Relaxed structures: Sc2InAlN4

In Sc2InAlN4, every Al atom was replaced by Ga or Y. Each began in the structure of Sc2InAlN4, and the atoms and the lattice relaxed within its symmetry.

Sc2InAlN4 (R-3m), relaxed in PBE (SIESTA):
{"group": "R-3m", "cell": {"a": 3.181, "c": 30.748}, "sites": [["Al", "3a", 0, 0, 0], ["In", "3b", 0, 0, 0.5], ["N", "6c", 0, 0, 0.1204], ["N", "6c", 0, 0, 0.3703], ["Sc", "6c", 0, 0, 0.2539]]}

Sc2InGaN4 (R-3m), relaxed in PBEsol (VASP):
{"group": "R-3m", "cell": {"a": 3.182, "c": 30.364}, "sites": [["Ga", "3a", 0, 0, 0], ["In", "3b", 0, 0, 0.5], ["N", "6c", 0, 0, 0.1212], ["N", "6c", 0, 0, 0.3721], ["Sc", "6c", 0, 0, 0.2532]]}

Sc2InYN4 (R-3m), relaxed in PBE (SIESTA):
{"group": "R-3m", "cell": {"a": 3.319, "c": 32.144}, "sites": [["In", "3b", 0, 0, 0.5], ["N", "6c", 0, 0, 0.1233], ["N", "6c", 0, 0, 0.3783], ["Sc", "6c", 0, 0, 0.2481], ["Y", "3a", 0, 0, 0]]}
